Relaxed structures: In2Ga4Te5Se

Biaxial strain was applied to In2Ga4Te5Se in the (010) plane. Positive strain is tensile. Indices refer to the conventional cell of the ordered crystal (Cm). The atoms and the rest of the lattice relaxed, so that the only stress is the imposed one.

In2Ga4Te5Se (Cm), relaxed in rev-vdW-DF2 (VASP):
{"group": "Cm", "cell": {"a": 17.513, "b": 4.156, "c": 10.579, "beta": 102.29}, "sites": [["Ga", "2a", 0.132, 0, 0.4261], ["Ga", "2a", 0.2563, 0.5, 0.6973], ["Ga", "2a", 0.361, 0.5, 0.5741], ["Ga", "2a", 0.4308, 0, 0.9064], ["In", "2a", 0.0637, 0.5, 0.0779], ["In", "2a", 0.2491, 0, 0.3084], ["Se", "2a", 0.3497, 0.5, 0.3364], ["Te", "2a", 0.0362, 0.5, 0.3402], ["Te", "2a", 0.156, 0, 0.6842], ["Te", "2a", 0.1698, 0, 0.0428], ["Te", "2a", 0.3386, 0.5, 0.9437], ["Te", "2a", 0.4569, 0, 0.6626]]}

In2Ga4Te5Se (Cm), relaxed in r2SCAN+D3(BJ) (VASP):
{"group": "Cm", "cell": {"a": 17.694, "b": 4.111, "c": 10.625, "beta": 103.82}, "sites": [["Ga", "2a", 0.133, 0, 0.4242], ["Ga", "2a", 0.2576, 0.5, 0.6949], ["Ga", "2a", 0.3598, 0.5, 0.5761], ["Ga", "2a", 0.4314, 0, 0.9059], ["In", "2a", 0.0635, 0.5, 0.0781], ["In", "2a", 0.2476, 0, 0.3111], ["Se", "2a", 0.3463, 0.5, 0.3415], ["Te", "2a", 0.0384, 0.5, 0.337], ["Te", "2a", 0.1592, 0, 0.6797], ["Te", "2a", 0.1677, 0, 0.0463], ["Te", "2a", 0.341, 0.5, 0.9397], ["Te", "2a", 0.4546, 0, 0.6656]]}

In2Ga4Te5Se (Cm), -3% biaxial strain in the (010) plane, relaxed in HSE06+D3 (VASP):
{"group": "Cm", "cell": {"a": 17.33, "b": 4.154, "c": 10.353, "beta": 104.21}, "sites": [["Ga", "2a", 0.1348, 0, 0.4251], ["Ga", "2a", 0.254, 0.5, 0.6976], ["Ga", "2a", 0.3579, 0.5, 0.5741], ["Ga", "2a", 0.4294, 0, 0.9082], ["In", "2a", 0.0662, 0.5, 0.0773], ["In", "2a", 0.2514, 0, 0.3089], ["Se", "2a", 0.3492, 0.5, 0.3358], ["Te", "2a", 0.0393, 0.5, 0.3376], ["Te", "2a", 0.1555, 0, 0.6839], ["Te", "2a", 0.1687, 0, 0.0403], ["Te", "2a", 0.3403, 0.5, 0.947], ["Te", "2a", 0.4533, 0, 0.6641]]}

In2Ga4Te5Se (Cm), -3% biaxial strain in the (010) plane, relaxed in rev-vdW-DF2 (VASP):
{"group": "Cm", "cell": {"a": 16.988, "b": 4.221, "c": 10.261, "beta": 102.29}, "sites": [["Ga", "2a", 0.1322, 0, 0.4263], ["Ga", "2a", 0.2527, 0.5, 0.6998], ["Ga", "2a", 0.36, 0.5, 0.5721], ["Ga", "2a", 0.4286, 0, 0.9085], ["In", "2a", 0.0661, 0.5, 0.076], ["In", "2a", 0.2534, 0, 0.3081], ["Se", "2a", 0.3538, 0.5, 0.3297], ["Te", "2a", 0.0355, 0.5, 0.341], ["Te", "2a", 0.1518, 0, 0.6885], ["Te", "2a", 0.1717, 0, 0.0374], ["Te", "2a", 0.3376, 0.5, 0.9519], ["Te", "2a", 0.4565, 0, 0.6607]]}

In2Ga4Te5Se (Cm), -3% biaxial strain in the (010) plane, relaxed in r2SCAN+D3(BJ) (VASP):
{"group": "Cm", "cell": {"a": 17.162, "b": 4.167, "c": 10.306, "beta": 103.8}, "sites": [["Ga", "2a", 0.1336, 0, 0.4243], ["Ga", "2a", 0.2544, 0.5, 0.698], ["Ga", "2a", 0.3587, 0.5, 0.5744], ["Ga", "2a", 0.4292, 0, 0.9084], ["In", "2a", 0.0658, 0.5, 0.0765], ["In", "2a", 0.2516, 0, 0.3093], ["Se", "2a", 0.3503, 0.5, 0.3351], ["Te", "2a", 0.0378, 0.5, 0.3382], ["Te", "2a", 0.1552, 0, 0.6839], ["Te", "2a", 0.1693, 0, 0.0394], ["Te", "2a", 0.3399, 0.5, 0.9485], ["Te", "2a", 0.4543, 0, 0.664]]}

In2Ga4Te5Se (Cm), -1.5% biaxial strain in the (010) plane, relaxed in HSE06+D3 (VASP):
{"group": "Cm", "cell": {"a": 17.598, "b": 4.138, "c": 10.513, "beta": 104.21}, "sites": [["Ga", "2a", 0.1348, 0, 0.4249], ["Ga", "2a", 0.2558, 0.5, 0.6963], ["Ga", "2a", 0.3584, 0.5, 0.575], ["Ga", "2a", 0.4303, 0, 0.9072], ["In", "2a", 0.065, 0.5, 0.0781], ["In", "2a", 0.2494, 0, 0.3093], ["Se", "2a", 0.347, 0.5, 0.3389], ["Te", "2a", 0.0401, 0.5, 0.3372], ["Te", "2a", 0.1578, 0, 0.6817], ["Te", "2a", 0.1674, 0, 0.0436], ["Te", "2a", 0.3409, 0.5, 0.9428], ["Te", "2a", 0.453, 0, 0.6651]]}

In2Ga4Te5Se (Cm), -1.5% biaxial strain in the (010) plane, relaxed in rev-vdW-DF2 (VASP):
{"group": "Cm", "cell": {"a": 17.25, "b": 4.185, "c": 10.42, "beta": 102.29}, "sites": [["Ga", "2a", 0.1321, 0, 0.4264], ["Ga", "2a", 0.2547, 0.5, 0.6986], ["Ga", "2a", 0.3606, 0.5, 0.573], ["Ga", "2a", 0.4297, 0, 0.9075], ["In", "2a", 0.0648, 0.5, 0.077], ["In", "2a", 0.251, 0, 0.3079], ["Se", "2a", 0.3516, 0.5, 0.333], ["Te", "2a", 0.0358, 0.5, 0.3407], ["Te", "2a", 0.154, 0, 0.6866], ["Te", "2a", 0.1707, 0, 0.0397], ["Te", "2a", 0.338, 0.5, 0.9478], ["Te", "2a", 0.4569, 0, 0.6619]]}

In2Ga4Te5Se (Cm), -1.5% biaxial strain in the (010) plane, relaxed in r2SCAN+D3(BJ) (VASP):
{"group": "Cm", "cell": {"a": 17.427, "b": 4.137, "c": 10.465, "beta": 103.8}, "sites": [["Ga", "2a", 0.1334, 0, 0.4244], ["Ga", "2a", 0.256, 0.5, 0.6964], ["Ga", "2a", 0.3593, 0.5, 0.5752], ["Ga", "2a", 0.4303, 0, 0.9072], ["In", "2a", 0.0646, 0.5, 0.0773], ["In", "2a", 0.2495, 0, 0.3099], ["Se", "2a", 0.3483, 0.5, 0.3382], ["Te", "2a", 0.0381, 0.5, 0.3376], ["Te", "2a", 0.1572, 0, 0.682], ["Te", "2a", 0.1685, 0, 0.0426], ["Te", "2a", 0.3404, 0.5, 0.9441], ["Te", "2a", 0.4545, 0, 0.6649]]}

In2Ga4Te5Se (Cm), +1.5% biaxial strain in the (010) plane, relaxed in HSE06+D3 (VASP):
{"group": "Cm", "cell": {"a": 18.134, "b": 4.091, "c": 10.833, "beta": 104.21}, "sites": [["Ga", "2a", 0.1345, 0, 0.4235], ["Ga", "2a", 0.2589, 0.5, 0.6932], ["Ga", "2a", 0.3593, 0.5, 0.5773], ["Ga", "2a", 0.4321, 0, 0.905], ["In", "2a", 0.0626, 0.5, 0.0796], ["In", "2a", 0.2462, 0, 0.3115], ["Se", "2a", 0.3432, 0.5, 0.3457], ["Te", "2a", 0.0412, 0.5, 0.3359], ["Te", "2a", 0.1619, 0, 0.6761], ["Te", "2a", 0.1654, 0, 0.0514], ["Te", "2a", 0.3421, 0.5, 0.9342], ["Te", "2a", 0.4527, 0, 0.6668]]}

In2Ga4Te5Se (Cm), +1.5% biaxial strain in the (010) plane, relaxed in rev-vdW-DF2 (VASP):
{"group": "Cm", "cell": {"a": 17.776, "b": 4.131, "c": 10.737, "beta": 102.29}, "sites": [["Ga", "2a", 0.1319, 0, 0.4255], ["Ga", "2a", 0.2577, 0.5, 0.6959], ["Ga", "2a", 0.3612, 0.5, 0.5753], ["Ga", "2a", 0.4318, 0, 0.9053], ["In", "2a", 0.0628, 0.5, 0.0786], ["In", "2a", 0.2474, 0, 0.3093], ["Se", "2a", 0.3477, 0.5, 0.34], ["Te", "2a", 0.0367, 0.5, 0.3397], ["Te", "2a", 0.1579, 0, 0.6816], ["Te", "2a", 0.169, 0, 0.0463], ["Te", "2a", 0.3392, 0.5, 0.9394], ["Te", "2a", 0.4567, 0, 0.6633]]}

In2Ga4Te5Se (Cm), +1.5% biaxial strain in the (010) plane, relaxed in r2SCAN+D3(BJ) (VASP):
{"group": "Cm", "cell": {"a": 17.958, "b": 4.09, "c": 10.784, "beta": 103.8}, "sites": [["Ga", "2a", 0.1333, 0, 0.4231], ["Ga", "2a", 0.2588, 0.5, 0.6937], ["Ga", "2a", 0.3599, 0.5, 0.5776], ["Ga", "2a", 0.432, 0, 0.905], ["In", "2a", 0.0624, 0.5, 0.0786], ["In", "2a", 0.2464, 0, 0.3117], ["Se", "2a", 0.3448, 0.5, 0.3452], ["Te", "2a", 0.0393, 0.5, 0.3364], ["Te", "2a", 0.1609, 0, 0.6766], ["Te", "2a", 0.1667, 0, 0.0498], ["Te", "2a", 0.3414, 0.5, 0.9357], ["Te", "2a", 0.4541, 0, 0.6665]]}

In2Ga4Te5Se (Cm), +3% biaxial strain in the (010) plane, relaxed in HSE06+D3 (VASP):
{"group": "Cm", "cell": {"a": 18.402, "b": 4.077, "c": 10.993, "beta": 104.21}, "sites": [["Ga", "2a", 0.1346, 0, 0.4226], ["Ga", "2a", 0.2603, 0.5, 0.6918], ["Ga", "2a", 0.3595, 0.5, 0.5784], ["Ga", "2a", 0.4327, 0, 0.9038], ["In", "2a", 0.0615, 0.5, 0.0803], ["In", "2a", 0.2449, 0, 0.3127], ["Se", "2a", 0.3413, 0.5, 0.3489], ["Te", "2a", 0.0421, 0.5, 0.3355], ["Te", "2a", 0.1639, 0, 0.673], ["Te", "2a", 0.1642, 0, 0.0555], ["Te", "2a", 0.3428, 0.5, 0.9301], ["Te", "2a", 0.4522, 0, 0.6674]]}

In2Ga4Te5Se (Cm), +3% biaxial strain in the (010) plane, relaxed in rev-vdW-DF2 (VASP):
{"group": "Cm", "cell": {"a": 18.038, "b": 4.111, "c": 10.896, "beta": 102.29}, "sites": [["Ga", "2a", 0.132, 0, 0.4248], ["Ga", "2a", 0.2592, 0.5, 0.6944], ["Ga", "2a", 0.3615, 0.5, 0.5763], ["Ga", "2a", 0.4323, 0, 0.9041], ["In", "2a", 0.0616, 0.5, 0.0794], ["In", "2a", 0.2461, 0, 0.3103], ["Se", "2a", 0.346, 0.5, 0.3434], ["Te", "2a", 0.0375, 0.5, 0.3395], ["Te", "2a", 0.1599, 0, 0.6786], ["Te", "2a", 0.1679, 0, 0.0501], ["Te", "2a", 0.3397, 0.5, 0.9351], ["Te", "2a", 0.4563, 0, 0.6639]]}

In2Ga4Te5Se (Cm), +3% biaxial strain in the (010) plane, relaxed in r2SCAN+D3(BJ) (VASP):
{"group": "Cm", "cell": {"a": 18.224, "b": 4.073, "c": 10.943, "beta": 103.8}, "sites": [["Ga", "2a", 0.1332, 0, 0.4227], ["Ga", "2a", 0.2603, 0.5, 0.6921], ["Ga", "2a", 0.3602, 0.5, 0.5784], ["Ga", "2a", 0.4328, 0, 0.9036], ["In", "2a", 0.0613, 0.5, 0.0793], ["In", "2a", 0.2449, 0, 0.3132], ["Se", "2a", 0.3428, 0.5, 0.3483], ["Te", "2a", 0.04, 0.5, 0.3362], ["Te", "2a", 0.1629, 0, 0.674], ["Te", "2a", 0.1657, 0, 0.054], ["Te", "2a", 0.3421, 0.5, 0.9314], ["Te", "2a", 0.4538, 0, 0.6668]]}

In2Ga4Te5Se (Cm), +3% biaxial strain in the (010) plane, other dimensions held, relaxed in HSE06+D3 (VASP):
{"group": "Cm", "cell": {"a": 18.402, "b": 4.111, "c": 10.993, "beta": 104.21}, "sites": [["Ga", "2a", 0.1348, 0, 0.4229], ["Ga", "2a", 0.2603, 0.5, 0.6921], ["Ga", "2a", 0.3593, 0.5, 0.5781], ["Ga", "2a", 0.4326, 0, 0.9037], ["In", "2a", 0.0617, 0.5, 0.0803], ["In", "2a", 0.2449, 0, 0.3126], ["Se", "2a", 0.3407, 0.5, 0.3486], ["Te", "2a", 0.0428, 0.5, 0.3361], ["Te", "2a", 0.1637, 0, 0.0555], ["Te", "2a", 0.1645, 0, 0.6733], ["Te", "2a", 0.3432, 0.5, 0.9301], ["Te", "2a", 0.4515, 0, 0.6667]]}

In2Ga4Te5Se (Cm), +3% biaxial strain in the (010) plane, other dimensions held, relaxed in rev-vdW-DF2 (VASP):
{"group": "Cm", "cell": {"a": 18.038, "b": 4.156, "c": 10.896, "beta": 102.29}, "sites": [["Ga", "2a", 0.1324, 0, 0.425], ["Ga", "2a", 0.259, 0.5, 0.6949], ["Ga", "2a", 0.3611, 0.5, 0.5762], ["Ga", "2a", 0.4321, 0, 0.9041], ["In", "2a", 0.0618, 0.5, 0.0793], ["In", "2a", 0.2464, 0, 0.31], ["Se", "2a", 0.3454, 0.5, 0.3431], ["Te", "2a", 0.0386, 0.5, 0.34], ["Te", "2a", 0.1604, 0, 0.6789], ["Te", "2a", 0.1674, 0, 0.0499], ["Te", "2a", 0.3401, 0.5, 0.9354], ["Te", "2a", 0.4553, 0, 0.6633]]}

In2Ga4Te5Se (Cm), +3% biaxial strain in the (010) plane, other dimensions held, relaxed in r2SCAN+D3(BJ) (VASP):
{"group": "Cm", "cell": {"a": 18.224, "b": 4.111, "c": 10.943, "beta": 103.8}, "sites": [["Ga", "2a", 0.1335, 0, 0.4231], ["Ga", "2a", 0.2602, 0.5, 0.6925], ["Ga", "2a", 0.3599, 0.5, 0.5781], ["Ga", "2a", 0.4326, 0, 0.9035], ["In", "2a", 0.0615, 0.5, 0.0793], ["In", "2a", 0.2451, 0, 0.3131], ["Se", "2a", 0.3423, 0.5, 0.3479], ["Te", "2a", 0.0409, 0.5, 0.3368], ["Te", "2a", 0.1634, 0, 0.6743], ["Te", "2a", 0.1652, 0, 0.054], ["Te", "2a", 0.3425, 0.5, 0.9315], ["Te", "2a", 0.4529, 0, 0.6661]]}
